Relaxed structures: Al2SbBi

In Al2SbBi, every Sb atom was replaced by P or As. Each began in the structure of Al2SbBi, and the atoms and the lattice relaxed within its symmetry.

Al2PBi (R3m), relaxed in LDA (VASP):
{"group": "R3m", "cell": {"a": 4.132, "c": 20.448}, "sites": [["Al", "3a", 0, 0, 0.5104], ["Al", "3a", 0, 0, 0.9908], ["Bi", "3a", 0, 0, 0.1231], ["P", "3a", 0, 0, 0.6258]]}

Al2AsBi (R3m), relaxed in LDA (VASP):
{"group": "R3m", "cell": {"a": 4.215, "c": 20.763}, "sites": [["Al", "3a", 0, 0, 0.0069], ["Al", "3a", 0, 0, 0.4925], ["As", "3a", 0, 0, 0.3744], ["Bi", "3a", 0, 0, 0.8763]]}

Al2AsBi (R3m), held on the lattice of Al2SbBi, relaxed in LDA (VASP):
{"group": "R3m", "cell": {"a": 4.394, "c": 21.516}, "sites": [["Al", "3a", 0, 0, 0.5071], ["Al", "3a", 0, 0, 0.9934], ["As", "3a", 0, 0, 0.6247], ["Bi", "3a", 0, 0, 0.1248]]}
